Relaxed structures from a DFT study of interstitial Mo in TeO2 (P41212)

They can include metastable forms and reference structures, such as a clean host or a free molecule. Learned potentials proposed many of the starting structures, and made any amorphous part.

A periodic cell (MoO32Te16, charge +4), relaxed in r2SCAN:
49
Lattice="-9.6885 0 0 0 -9.6885 0 -4.8443 -4.8443 7.7035" pbc="T T T"
Te -4.675 -4.694 0.042
Te -4.611 -9.605 0.098
Te -9.473 -4.673 0.098
Mo -8.146 -9.37 0.192
O -3.003 -5.932 0.49
O -7.951 -5.962 0.606
O -7.698 -1.356 0.552
O -3.077 -1.094 0.611
O -4.231 -8.307 1.392
O -4.094 -3.541 1.429
O -8.953 -3.516 1.507
O -8.697 -8.512 1.598
Te -2.483 -7.097 1.863
Te -2.444 -2.317 1.958
Te -7.177 -6.806 2.095
Te -7.259 -2.537 2.267
O -10.883 -10.385 2.364
O -10.858 -5.588 2.442
O -6.03 -5.216 2.365
O -6.004 -10.524 2.503
O -3.66 -6.518 3.254
O -8.468 -11.404 3.425
O -3.466 -11.442 3.492
O -8.368 -6.405 3.478
Te -4.725 -4.949 3.748
Te -9.883 -9.826 3.829
Te -5.064 -9.747 3.933
Te -9.847 -4.977 3.919
O -11.474 -8.61 4.331
O -6.685 -8.589 4.282
O -11.638 -3.742 4.284
O -6.686 -3.465 4.347
O -5.486 -6.116 5.018
O -10.481 -11.073 5.203
O -10.354 -6.157 5.282
Te -12.178 -12.042 5.405
O -5.581 -10.869 5.366
Te -7.292 -11.987 5.726
Te -7.271 -7.565 5.771
Te -11.923 -7.501 5.795
O -4.075 -4.183 6.113
O -8.4 -9.116 6.244
O -13.202 -9.045 6.345
O -8.549 -4.018 6.331
Te -5.758 -4.91 6.961
O -6.004 -7.879 7.128
O -11.581 -13.203 7.159
O -6.189 -12.686 7.193
O -10.728 -7.997 7.168

A periodic cell (MoO32Te16, charge +2), relaxed in r2SCAN:
49
Lattice="-9.6885 0 0 0 -9.6885 0 -4.8443 -4.8443 7.7035" pbc="T T T"
Te -4.658 -9.647 0.104
Mo -8.099 -9.334 0.086
Te -9.511 -4.721 0.091
Te -1.104 -9.25 0.218
O -7.784 -1.36 0.294
O -2.954 -6.175 0.448
O -8.128 -6.167 0.637
O -3.327 -1.312 0.712
O -4.246 -8.458 1.514
O -4.021 -3.762 1.503
O -8.934 -3.636 1.546
O -8.177 -8.718 1.757
Te -2.587 -7.16 2.015
Te -2.523 -2.43 2.04
Te -7.154 -6.838 2.112
Te -7.285 -2.546 2.233
O -10.956 -10.39 2.442
O -6.244 -5.088 2.414
O -6.019 -10.483 2.471
O -10.905 -5.593 2.482
O -8.548 -11.346 3.283
O -3.94 -6.419 3.283
O -3.568 -11.565 3.529
O -8.432 -6.542 3.476
Te -9.845 -9.819 3.862
Te -5.056 -9.679 3.855
Te -9.802 -5.037 3.911
Te -4.933 -4.844 3.866
O -6.858 -3.323 4.084
O -11.423 -3.616 4.231
O -6.501 -8.322 4.267
O -11.452 -8.613 4.387
O -5.74 -5.861 5.21
O -10.373 -11 5.259
O -5.778 -10.672 5.275
O -10.398 -6.121 5.324
Te -12.136 -12.138 5.508
Te -7.317 -11.945 5.658
Te -7.05 -7.334 5.826
Te -11.924 -7.538 5.856
O -13.313 -4.139 5.97
O -8.274 -9.089 6.301
O -8.444 -13.731 6.45
O -13.144 -9.134 6.411
O -5.852 -12.717 6.517
O -5.836 -7.89 7.138
O -10.692 -8.052 7.193
O -11.376 -13.073 7.265
Te -9.429 -9.6 7.685

A periodic cell (MoO32Te16), relaxed in r2SCAN:
49
Lattice="-9.6885 0 0 0 -9.6885 0 -4.8443 -4.8443 7.7035" pbc="T T T"
Te -4.696 -9.576 0.013
Te -9.466 -4.816 0.043
Te -1.05 -9.245 0.216
Mo -8.089 -9.116 0.183
O -2.95 -6.236 0.424
O -7.661 -1.128 0.413
O -8.277 -6.484 0.636
O -3.403 -1.293 0.616
O -4.228 -8.454 1.463
O -8.82 -3.769 1.486
O -3.952 -3.802 1.508
Te -2.536 -7.223 1.987
Te -2.555 -2.344 2.008
O -8.629 -8.692 2.123
Te -7.305 -7.231 2.145
Te -7.268 -2.493 2.143
O -6.159 -5.264 2.331
O -10.855 -5.646 2.395
O -6.122 -10.382 2.515
O -11.02 -10.259 2.51
O -8.664 -11.393 3.095
O -3.748 -11.478 3.347
O -3.81 -6.434 3.314
O -8.464 -6.484 3.613
Te -9.741 -9.8 3.848
Te -4.981 -9.742 3.847
Te -9.795 -5.042 3.845
Te -4.952 -4.919 3.751
O -11.504 -3.489 4.011
O -6.929 -3.317 3.987
O -11.346 -8.503 4.433
O -6.488 -8.393 4.357
O -10.272 -11.046 5.24
O -5.676 -5.906 5.193
O -5.671 -10.757 5.262
O -10.546 -5.96 5.331
Te -12.039 -12.131 5.512
Te -7.314 -12.006 5.615
Te -11.897 -7.485 5.898
Te -6.97 -7.323 5.853
O -13.195 -4.042 6.013
O -8.427 -4.039 6.347
O -5.86 -12.861 6.379
O -8.204 -9.076 6.386
O -13.011 -9.223 6.456
O -11.165 -12.916 7.094
O -5.702 -7.926 7.106
O -10.626 -7.981 7.21
Te -9.413 -9.616 7.696

A periodic cell (MoO32Te16, atomic moments summing to 1.8 μB), relaxed in r2SCAN:
49
Lattice="-9.6885 0 0 0 -9.6885 0 -4.8443 -4.8443 7.7035" pbc="T T T"
Te -9.472 -4.797 0.021
Te -1.17 -9.367 0.203
Mo -8.26 -9.187 0.204
O -2.941 -6.204 0.426
O -7.69 -1.291 0.407
O -8.168 -6.393 0.621
O -3.46 -1.343 0.688
O -4.235 -8.43 1.429
O -8.83 -3.751 1.452
O -4.016 -3.837 1.513
O -8.56 -8.6 2.019
Te -2.578 -7.229 1.969
Te -7.274 -2.431 2.022
Te -2.612 -2.385 2.015
Te -7.23 -7.044 2.179
O -10.837 -5.639 2.424
O -6.207 -5.239 2.377
O -6.122 -10.36 2.48
O -11.046 -10.332 2.51
O -8.63 -11.395 3.095
O -3.865 -6.434 3.298
O -3.74 -11.54 3.432
O -8.372 -6.466 3.591
Te -9.757 -9.825 3.816
Te -4.983 -9.75 3.828
Te -9.795 -4.992 3.849
Te -4.95 -4.878 3.786
O -6.856 -3.332 4.032
O -11.429 -3.553 4.139
O -6.463 -8.338 4.332
O -11.357 -8.531 4.404
O -10.238 -11.022 5.24
O -5.653 -5.878 5.221
O -5.673 -10.725 5.263
O -10.449 -6.007 5.309
Te -11.996 -12.169 5.591
Te -7.288 -12.019 5.588
Te -11.89 -7.497 5.866
Te -6.972 -7.307 5.857
O -13.207 -4.033 6.027
O -8.451 -4.046 6.316
O -13.049 -9.192 6.396
O -8.206 -9.061 6.363
O -5.871 -12.793 6.513
O -5.728 -7.93 7.122
O -11.067 -12.962 7.153
O -10.644 -8.03 7.181
Te -9.598 -14.384 7.673
Te -9.405 -9.637 7.664

A periodic cell (MoO32Te16, charge -2), relaxed in r2SCAN:
49
Lattice="-9.6885 0 0 0 -9.6885 0 -4.8443 -4.8443 7.7035" pbc="T T T"
Te -9.57 -4.748 0.019
Te -4.887 -4.393 0.065
O -7.862 -1.162 0.534
O -3.046 -1.146 0.511
O -8.037 -5.989 0.582
Mo -4.88 -6.691 0.786
O -4.265 -8.625 1.309
O -8.996 -8.473 1.293
O -9.004 -3.591 1.411
O -4.249 -3.262 1.535
Te -7.417 -7.28 1.873
Te -2.564 -6.844 2.014
Te -7.411 -2.279 1.965
Te -2.568 -2.229 2.037
O -1.529 -5.146 2.321
O -11.007 -10.2 2.416
O -6.164 -10.348 2.517
O -5.725 -6.133 2.671
O -8.634 -11.406 3.258
O -9.019 -6.46 3.348
O -3.644 -11.246 3.429
Te -9.854 -9.728 3.812
Te -9.901 -4.891 3.793
Te -5.046 -9.776 3.939
O -3.337 -6.646 3.87
Te -4.912 -4.987 3.983
O -6.531 -3.925 4.148
O -11.656 -3.479 4.243
O -6.646 -8.556 4.507
O -11.339 -8.493 4.523
O -10.401 -10.915 5.15
O -5.563 -10.948 5.289
O -10.669 -5.834 5.301
O -5.386 -6.063 5.463
Te -12.091 -7.236 5.687
Te -7.209 -12.407 5.785
Te -11.951 -12.159 5.765
Te -7.151 -7.357 5.856
O -8.329 -4.459 6.201
O -13.332 -9.051 6.295
O -8.528 -8.767 6.345
O -13.026 -4.246 6.35
O -5.773 -13.038 6.807
O -10.519 -12.785 6.895
O -10.847 -7.741 7.234
O -6.077 -7.946 7.274
O -7.768 -11.605 7.474
Te -9.503 -4.98 7.601
Te -14.335 -4.812 7.605

A periodic cell (MoO32Te16, charge +6), relaxed in r2SCAN:
49
Lattice="-9.6885 0 0 0 -9.6885 0 -4.8443 -4.8443 7.7035" pbc="T T T"
Te -4.537 -9.548 0.03
Te -9.549 -4.664 0.03
Te -4.661 -4.742 0.011
O -8.153 -1.559 0.245
O -3.091 -6.008 0.511
O -3.199 -1.252 0.5
O -8.326 -6.226 0.682
O -8.801 -8.838 1.365
O -4.219 -8.391 1.481
O -9.023 -3.659 1.545
O -4.201 -3.693 1.512
Te -7.408 -2.409 1.887
Te -2.629 -2.44 1.919
Te -2.566 -7.068 1.987
O -6.143 -10.363 2.25
O -10.941 -5.513 2.445
O -10.933 -10.553 2.497
Te -7.012 -7.112 2.535
O -6.078 -5.457 2.718
O -8.405 -11.476 3.337
O -3.786 -11.505 3.274
O -3.701 -6.545 3.407
Te -4.937 -9.891 3.627
O -8.491 -6.623 3.558
Te -9.712 -9.84 3.704
Te -9.858 -4.913 3.858
Te -4.755 -4.842 4.005
O -6.613 -8.213 4.222
O -11.485 -3.507 4.179
O -11.292 -8.702 4.408
O -6.369 -3.617 4.508
O -5.578 -10.757 5.165
Te -11.815 -11.747 5.331
O -10.048 -11.005 5.27
O -10.371 -6.019 5.287
O -5.441 -6.063 5.385
Te -7.042 -12.088 5.748
Te -11.809 -7.485 5.767
Te -7.446 -7.39 5.774
O -8.223 -9.072 6.308
O -13.556 -4.45 6.359
O -8.128 -13.727 6.497
O -13.065 -9.079 6.492
O -11.64 -12.609 7.022
O -5.915 -7.709 7.093
O -5.651 -12.358 7.23
O -10.585 -7.906 7.152
Te -5.066 -5.816 7.339
Mo -13.588 -12.749 7.643

A periodic cell (MoO32Te16, charge -3, atomic moments summing to 0.7 μB), relaxed in r2SCAN:
49
Lattice="-9.6885 0 0 0 -9.6885 0 -4.8443 -4.8443 7.7035" pbc="T T T"
Te -9.614 -4.691 0.052
Te -5.006 -4.413 0.07
O -7.784 -1.002 0.53
O -3.136 -1.18 0.581
O -8.189 -5.97 0.667
Mo -5.003 -6.726 0.753
O -4.407 -8.648 1.285
O -9.112 -8.442 1.273
O -8.921 -3.425 1.277
O -4.297 -3.328 1.583
Te -2.57 -6.763 1.778
Te -7.471 -7.279 1.915
Te -7.369 -2.224 1.888
Te -2.621 -2.3 2.064
O -11.008 -10.274 2.391
O -10.72 -5.131 2.382
O -6.145 -10.338 2.569
O -5.687 -6.294 2.731
O -8.604 -11.38 3.203
O -3.641 -11.266 3.481
O -8.445 -6.179 3.539
Te -9.846 -9.782 3.763
O -3.215 -6.574 3.82
Te -9.68 -4.779 3.893
Te -5.052 -9.772 4.007
Te -4.876 -5.054 3.962
O -6.472 -3.94 4.158
O -11.673 -3.525 4.24
O -11.334 -8.551 4.525
O -6.673 -8.609 4.597
O -10.373 -10.993 5.089
O -10.524 -5.924 5.227
O -5.577 -10.992 5.319
O -5.365 -6.112 5.448
Te -12.076 -7.197 5.565
Te -7.237 -12.455 5.732
Te -11.993 -12.152 5.718
Te -7.201 -7.351 5.889
O -13.417 -9.023 6.263
O -8.338 -4.502 6.256
O -13.136 -4.204 6.282
O -8.574 -8.757 6.401
O -5.886 -13.048 6.88
O -10.63 -12.831 6.886
O -6.14 -7.881 7.336
O -10.902 -7.729 7.259
O -7.96 -11.657 7.361
Te -9.567 -5.032 7.608
Te -14.378 -4.804 7.595

A periodic cell (MoO32Te16, charge -1, atomic moments summing to 0.9 μB), relaxed in r2SCAN:
49
Lattice="-9.6885 0 0 0 -9.6885 0 -4.8443 -4.8443 7.7035" pbc="T T T"
Te -4.557 -4.796 0.004
Te -1.093 -9.328 0.226
Mo -8.172 -9.005 0.23
O -2.928 -6.203 0.446
O -7.674 -1.176 0.441
O -8.24 -6.563 0.589
O -3.475 -1.299 0.681
O -4.242 -8.395 1.413
O -8.781 -3.787 1.407
O -3.959 -3.815 1.522
Te -2.543 -7.244 1.982
Te -7.289 -2.367 1.971
Te -2.584 -2.335 2.013
Te -7.267 -7.268 2.135
O -8.711 -8.623 2.162
O -6.114 -5.309 2.279
O -10.793 -5.692 2.406
O -6.146 -10.313 2.516
O -11.045 -10.261 2.552
O -8.668 -11.395 3.058
O -3.795 -6.421 3.332
O -3.769 -11.495 3.382
O -8.425 -6.464 3.72
Te -4.971 -4.905 3.729
Te -9.722 -9.798 3.852
Te -4.974 -9.75 3.859
Te -9.751 -5.057 3.855
O -11.498 -3.491 4.034
O -6.91 -3.374 4.001
O -11.315 -8.478 4.442
O -6.473 -8.4 4.404
O -10.245 -11.041 5.239
O -5.652 -5.912 5.193
O -5.651 -10.781 5.258
O -10.557 -5.937 5.358
Te -12.002 -12.14 5.53
Te -7.302 -12.079 5.563
Te -11.899 -7.457 5.894
Te -6.973 -7.289 5.86
O -13.179 -4.018 6.048
O -8.423 -4.092 6.314
O -13.075 -9.224 6.371
O -8.223 -9.041 6.402
O -5.865 -12.852 6.452
O -11.018 -12.926 7.044
O -5.721 -7.941 7.129
O -10.678 -8.021 7.225
Te -9.605 -14.371 7.678
Te -14.34 -9.654 7.699

A periodic cell (MoO32Te16, charge +1, atomic moments summing to 0.9 μB), relaxed in r2SCAN:
49
Lattice="-9.6885 0 0 0 -9.6885 0 -4.8443 -4.8443 7.7035" pbc="T T T"
Te -4.703 -9.614 0.083
Mo -8.146 -9.366 0.094
Te -9.486 -4.746 0.099
Te -1.118 -9.274 0.238
O -7.744 -1.364 0.333
O -2.947 -6.203 0.436
O -8.126 -6.163 0.649
O -3.393 -1.317 0.703
O -4.25 -8.455 1.505
O -4.008 -3.79 1.491
O -8.921 -3.64 1.544
O -8.322 -8.598 1.821
Te -2.576 -7.188 2.005
Te -2.553 -2.414 2.027
Te -7.194 -6.951 2.116
Te -7.271 -2.565 2.235
O -6.25 -5.088 2.417
O -6.047 -10.453 2.483
O -10.972 -10.371 2.457
O -10.865 -5.619 2.455
O -8.56 -11.348 3.244
O -3.918 -6.413 3.289
O -3.622 -11.567 3.488
O -8.407 -6.538 3.524
Te -4.951 -4.851 3.828
Te -9.809 -9.821 3.853
Te -5.035 -9.702 3.859
Te -9.789 -5.036 3.893
O -6.888 -3.317 4.096
O -11.385 -3.577 4.175
O -6.483 -8.331 4.288
O -11.434 -8.592 4.389
O -5.719 -5.86 5.218
O -10.316 -10.991 5.266
O -5.749 -10.691 5.282
O -10.423 -6.086 5.321
Te -12.104 -12.182 5.541
Te -7.328 -11.945 5.677
Te -7.022 -7.314 5.831
Te -11.919 -7.534 5.855
O -13.271 -4.103 5.939
O -8.258 -9.087 6.321
O -8.494 -13.692 6.42
O -13.124 -9.138 6.419
O -5.873 -12.744 6.521
O -5.813 -7.889 7.136
O -10.679 -8.049 7.186
O -11.352 -13.04 7.276
Te -9.436 -9.612 7.673

A periodic cell (MoO32Te16, charge +3, atomic moments summing to 0.9 μB), relaxed in r2SCAN:
49
Lattice="-9.6885 0 0 0 -9.6885 0 -4.8443 -4.8443 7.7035" pbc="T T T"
Te -4.702 -4.816 0.037
Te -4.628 -9.577 0.115
Te -9.444 -4.699 0.117
O -3.042 -6.082 0.512
O -7.621 -1.367 0.5
O -7.936 -5.92 0.639
O -3.361 -1.294 0.656
O -8.638 -8.471 1.377
O -4.182 -8.403 1.512
O -4.127 -3.736 1.47
O -8.97 -3.495 1.492
Te -2.551 -7.089 2.021
Te -2.533 -2.374 2.011
Te -7.289 -6.993 2.071
Te -7.252 -2.499 2.225
O -10.973 -10.391 2.353
O -6.067 -10.469 2.543
O -10.95 -5.516 2.486
O -6.143 -5.316 2.543
O -8.511 -11.394 3.355
O -8.529 -6.608 3.433
O -3.755 -6.476 3.387
O -3.626 -11.52 3.457
Te -9.833 -9.817 3.745
Te -4.812 -4.788 3.774
Te -5.01 -9.79 3.936
Te -9.805 -4.978 3.899
O -11.309 -3.45 4.159
O -6.68 -3.378 4.228
O -11.453 -8.535 4.291
O -6.569 -8.479 4.331
O -10.313 -10.884 5.248
O -10.434 -6.019 5.324
O -5.601 -5.733 5.306
O -5.581 -10.842 5.399
Te -12.042 -12.049 5.519
Te -7.22 -12.066 5.763
Te -7.33 -7.612 5.823
Te -11.906 -7.516 5.804
O -13.234 -4.04 5.833
O -8.292 -9.22 6.33
O -13.187 -9.047 6.361
O -8.421 -4.076 6.39
O -5.938 -12.875 6.953
O -10.638 -8.063 7.094
O -5.97 -7.816 7.111
O -11.306 -12.951 7.156
Te -5.737 -5.123 7.19
Mo -12.842 -14.248 7.624

A periodic cell (MoO32Te16, charge +5, atomic moments summing to 0.7 μB), relaxed in r2SCAN:
49
Lattice="-9.6885 0 0 0 -9.6885 0 -4.8443 -4.8443 7.7035" pbc="T T T"
Te -4.57 -9.675 0.14
Mo -8.012 -9.306 0.131
Te -4.696 -4.763 0.079
Te -9.456 -4.702 0.116
O -3.022 -5.995 0.492
O -7.624 -1.306 0.493
O -7.959 -5.961 0.635
O -3.059 -1.223 0.599
O -8.711 -8.538 1.535
O -4.159 -8.407 1.458
O -4.051 -3.609 1.455
O -8.95 -3.482 1.479
Te -2.516 -7.087 1.927
Te -2.342 -2.396 1.911
Te -7.21 -6.817 2.132
Te -7.257 -2.501 2.232
O -10.881 -10.383 2.27
O -6.082 -5.2 2.416
O -5.99 -10.472 2.51
O -10.921 -5.548 2.498
O -3.769 -6.5 3.279
O -8.471 -11.328 3.368
O -3.362 -11.435 3.503
O -8.443 -6.443 3.486
Te -9.856 -9.759 3.7
Te -4.74 -4.856 3.735
Te -5.132 -9.654 3.953
Te -9.855 -4.987 3.962
O -11.485 -8.585 4.287
O -6.704 -8.5 4.291
O -6.696 -3.392 4.251
O -11.616 -3.743 4.355
O -10.488 -10.994 5.076
O -5.599 -5.905 5.103
Te -12.181 -11.903 5.247
O -10.378 -6.148 5.332
O -5.649 -10.82 5.368
Te -7.295 -11.99 5.695
Te -7.4 -7.613 5.829
Te -11.918 -7.528 5.801
O -4.005 -4.235 6.197
O -8.417 -9.216 6.251
O -13.218 -9.093 6.329
O -8.449 -4.151 6.375
Te -5.833 -4.999 6.949
O -6.139 -12.76 7.06
O -6.068 -7.888 7.126
O -10.709 -8.065 7.152
O -11.421 -13.188 7.436

A periodic cell (MoO32Te16, charge +6), relaxed in r2SCAN:
49
Lattice="-9.6885 0 0 0 -9.6885 0 -4.8443 -4.8443 7.7035" pbc="T T T"
Te -9.515 -4.755 0.022
Te -4.653 -4.837 -0.001
Te -4.232 -0.068 0.001
O -3 -6.15 0.414
O -7.999 -1.478 0.521
O -2.989 -1.478 0.476
O -8.041 -6.073 0.627
Mo -7.522 -9.458 0.662
O -3.903 -8.647 1.48
O -4.092 -3.843 1.529
O -8.75 -8.749 1.622
O -8.999 -3.738 1.63
Te -2.493 -7.027 1.98
O -6.218 -9.95 2.052
Te -2.535 -2.353 2.133
Te -7.295 -6.749 2.216
Te -7.449 -2.707 2.188
O -6.205 -5.137 2.43
O -11.102 -10.416 2.527
O -11.141 -5.384 2.563
O -3.976 -11.366 3.17
O -3.949 -6.503 3.161
O -8.502 -11.422 3.405
O -8.637 -6.401 3.46
Te -4.991 -9.581 3.567
Te -4.724 -4.748 3.605
Te -10.002 -9.851 3.923
Te -9.98 -4.926 3.985
O -6.709 -3.379 4.041
O -6.54 -8.216 4.184
O -11.494 -8.545 4.363
O -11.737 -3.592 4.431
O -5.821 -10.595 4.948
O -5.57 -5.612 5.231
O -10.495 -11.021 5.394
O -10.46 -6.062 5.382
Te -7.176 -11.874 5.474
Te -7.212 -7.613 5.84
Te -12.105 -12.13 5.857
Te -11.94 -7.526 5.903
O -8.284 -9.212 6.265
O -13.105 -9.167 6.406
O -5.641 -12.57 6.48
O -7.744 -4.287 6.497
O -13.316 -4.368 6.671
Te -5.59 -4.729 6.932
O -5.815 -7.959 7.053
O -10.636 -8.049 7.177
O -11.165 -13.061 7.323

A periodic cell (MoO32Te16, charge -2), relaxed in r2SCAN:
49
Lattice="-9.6885 0 0 0 -9.6885 0 -4.8443 -4.8443 7.7035" pbc="T T T"
Te -4.567 -9.658 0.035
Te -4.573 -4.428 0.178
O -3.036 -5.89 0.538
O -3.09 -0.943 0.64
Mo -6.36 -6.505 0.843
O -8.008 -0.795 0.783
O -7.707 -5.083 1.036
O -9.286 -3.128 1.141
O -9.471 -8.183 1.218
O -4.368 -8.184 1.291
Te -7.525 -2.279 1.841
Te -2.514 -7.125 1.865
O -4.52 -3.746 1.958
Te -2.294 -2.426 2.124
O -10.654 -5.811 2.208
Te -7.793 -8.193 2.329
O -10.831 -10.653 2.441
O -5.863 -10.508 2.358
O -5.943 -5.919 2.663
O -3.429 -6.483 3.374
O -8.401 -11.487 3.473
O -3.476 -11.5 3.468
O -8.495 -6.954 3.616
O -11.161 -3.575 3.583
Te -9.797 -4.98 3.675
Te -4.782 -9.936 3.779
Te -4.91 -4.961 3.902
Te -9.713 -9.829 4.057
O -6.191 -8.352 4.1
O -6.624 -3.737 4.219
O -11.297 -8.391 4.423
O -5.476 -11 5.173
O -10.586 -5.794 5.17
O -10.394 -10.917 5.423
O -8.299 -9.296 5.387
O -5.53 -6.059 5.361
Te -7.216 -12.278 5.598
Te -7.15 -7.614 5.586
Te -12.005 -7.263 5.746
Te -12.207 -11.99 5.983
O -13.195 -8.931 6.194
O -8.556 -4.094 6.171
O -13.358 -4.065 6.402
O -6.118 -8.419 6.944
O -6.178 -12.912 7.042
O -10.914 -7.65 7.234
O -10.92 -12.708 7.263
Te -4.943 -14.407 7.631
Te -14.196 -9.535 7.693

A periodic cell (MoO32Te16, charge -4), relaxed in r2SCAN:
49
Lattice="-9.6885 0 0 0 -9.6885 0 -4.8443 -4.8443 7.7035" pbc="T T T"
Te -4.554 -4.503 0.025
Te -4.284 -9.67 0.056
O -3.076 -1.582 0.431
O -2.969 -5.819 0.464
O -7.993 -0.925 0.695
Mo -6.355 -6.41 0.936
O -7.736 -5.226 1.022
O -9.296 -3.205 1.126
O -9.436 -8.246 1.241
O -4.737 -7.373 1.698
O -4.327 -3.712 1.759
Te -7.543 -2.336 1.837
Te -2.864 -7.052 1.933
Te -2.432 -2.529 2.034
Te -7.72 -8.299 2.224
O -10.701 -5.825 2.228
O -5.907 -10.547 2.409
O -11.081 -10.595 2.475
O -6.143 -5.603 2.926
O -3.604 -11.639 3.412
O -8.565 -11.507 3.369
O -8.44 -7.172 3.607
O -3.351 -6.157 3.55
Te -9.862 -5.016 3.704
Te -4.757 -9.979 3.783
Te -9.84 -9.858 3.852
O -11.145 -3.656 3.871
Te -4.886 -4.762 3.954
O -5.978 -8.254 4.144
O -6.598 -3.451 4.183
O -11.443 -8.456 4.397
O -8.154 -9.393 5.202
O -10.475 -6.043 5.186
O -5.477 -10.883 5.254
O -10.328 -10.833 5.359
Te -7.262 -7.735 5.44
O -5.389 -5.721 5.545
Te -7.282 -12.265 5.662
Te -11.993 -7.275 5.754
O -8.323 -4.296 6.011
Te -12.006 -11.975 6.177
O -13.262 -9.005 6.211
O -13.212 -13.725 6.47
O -6.178 -8.424 6.936
O -6.089 -12.835 7.013
O -10.576 -12.725 7.213
O -10.981 -7.812 7.247
Te -4.932 -14.411 7.512
Te -14.388 -9.542 7.62

A periodic cell (MoO32Te16, charge +6), relaxed in HSE06:
49
Lattice="-9.6885 0 0 0 -9.6885 0 -4.8443 -4.8443 7.7035" pbc="T T T"
Te -4.501 -9.53 0.043
Te -9.536 -4.659 0.005
Te -4.656 -4.744 0.008
O -8.182 -1.582 0.223
O -3.119 -6.024 0.517
O -3.225 -1.265 0.519
O -8.361 -6.202 0.644
O -8.807 -8.804 1.365
O -4.191 -8.408 1.499
O -9.004 -3.684 1.53
O -4.18 -3.704 1.494
Te -7.438 -2.406 1.865
Te -2.636 -2.443 1.916
Te -2.563 -7.053 1.988
O -6.149 -10.373 2.254
O -10.948 -5.505 2.433
O -10.988 -10.567 2.547
Te -7.019 -7.126 2.603
O -6.078 -5.486 2.763
O -8.437 -11.472 3.291
O -3.818 -11.546 3.26
O -3.685 -6.527 3.403
O -8.533 -6.618 3.534
Te -4.927 -9.942 3.607
Te -9.734 -9.85 3.701
Te -9.866 -4.932 3.842
Te -4.745 -4.856 4.002
O -11.461 -3.518 4.198
O -6.615 -8.168 4.254
O -11.27 -8.683 4.396
O -6.341 -3.625 4.53
O -5.59 -10.75 5.151
Te -11.8 -11.751 5.315
O -10.049 -10.995 5.275
O -10.403 -6.011 5.269
O -5.387 -6.075 5.384
Te -7.009 -12.103 5.758
Te -11.785 -7.487 5.758
Te -7.445 -7.403 5.828
O -8.206 -9.077 6.33
O -13.567 -4.412 6.376
O -8.074 -13.733 6.537
O -13.062 -9.077 6.482
O -11.677 -12.583 7.011
O -10.559 -7.921 7.12
O -5.947 -7.685 7.087
O -5.633 -12.331 7.224
Te -5.051 -5.787 7.3
Mo -13.58 -12.721 7.657

A periodic cell (MoO32Te16, charge +5, net moment 1 μB), relaxed in HSE06:
49
Lattice="-9.6885 0 0 0 -9.6885 0 -4.8443 -4.8443 7.7035" pbc="T T T"
Mo -8.011 -9.287 0.145
Te -9.436 -4.682 0.112
Te -4.676 -4.749 0.074
Te -4.559 -9.654 0.152
O -3.028 -5.992 0.497
O -7.614 -1.274 0.522
O -7.962 -5.942 0.641
O -3.076 -1.23 0.591
O -4.031 -3.612 1.448
O -8.731 -8.539 1.528
O -4.136 -8.405 1.465
O -8.936 -3.471 1.469
Te -2.512 -7.075 1.921
Te -2.342 -2.385 1.894
Te -7.218 -6.795 2.125
Te -7.27 -2.483 2.229
O -10.895 -10.392 2.267
O -6.065 -5.211 2.407
O -5.986 -10.491 2.531
O -10.91 -5.562 2.494
O -3.745 -6.483 3.275
O -8.475 -11.32 3.356
O -3.344 -11.465 3.493
O -8.435 -6.421 3.474
Te -9.876 -9.781 3.693
Te -4.739 -4.869 3.723
Te -5.156 -9.668 3.972
Te -9.862 -5.005 3.958
O -11.469 -8.589 4.296
O -6.689 -8.488 4.293
O -6.702 -3.397 4.263
O -11.626 -3.789 4.374
O -10.502 -11.017 5.048
O -5.57 -5.904 5.095
Te -12.175 -11.93 5.207
O -10.359 -6.174 5.317
O -5.665 -10.824 5.372
Te -7.301 -12.013 5.696
Te -7.392 -7.614 5.826
Te -11.892 -7.537 5.799
O -8.42 -9.197 6.248
O -4.026 -4.232 6.243
O -13.215 -9.072 6.333
O -8.5 -4.105 6.377
Te -5.848 -5.003 6.927
O -6.166 -12.777 7.061
O -6.076 -7.886 7.118
O -10.709 -8.075 7.156
O -11.432 -13.18 7.497

A periodic cell (MoO32Te16, charge +4), relaxed in HSE06:
49
Lattice="-9.6885 0 0 0 -9.6885 0 -4.8443 -4.8443 7.7035" pbc="T T T"
Te -4.658 -4.679 0.045
Te -4.592 -9.595 0.107
Te -9.459 -4.658 0.1
Mo -8.149 -9.375 0.188
O -3.008 -5.926 0.496
O -7.956 -5.951 0.608
O -7.695 -1.34 0.559
O -3.088 -1.096 0.61
O -4.217 -8.304 1.393
O -4.08 -3.534 1.419
O -8.941 -3.51 1.502
O -8.683 -8.527 1.574
Te -2.494 -7.077 1.864
Te -2.458 -2.306 1.957
Te -7.184 -6.789 2.086
Te -7.273 -2.517 2.256
O -10.889 -10.39 2.365
O -10.852 -5.604 2.449
O -6.025 -5.225 2.358
O -6 -10.53 2.515
O -3.656 -6.5 3.254
O -8.467 -11.391 3.414
O -3.456 -11.446 3.487
O -8.365 -6.392 3.462
Te -4.737 -4.955 3.745
Te -9.901 -9.838 3.828
Te -5.084 -9.757 3.943
Te -9.854 -5 3.924
O -11.463 -8.615 4.34
O -6.665 -8.58 4.29
O -11.636 -3.761 4.298
O -6.682 -3.463 4.361
O -5.495 -6.098 5.009
O -10.504 -11.077 5.192
O -10.348 -6.171 5.277
Te -12.178 -12.064 5.402
O -5.597 -10.872 5.367
Te -7.289 -12.005 5.725
Te -7.247 -7.57 5.775
Te -11.909 -7.513 5.798
O -4.078 -4.201 6.138
O -8.399 -9.094 6.249
O -8.551 -4.018 6.34
O -13.205 -9.027 6.351
Te -5.753 -4.903 6.948
O -5.998 -7.888 7.123
O -11.612 -13.203 7.153
O -6.2 -12.702 7.191
O -10.732 -8.016 7.166
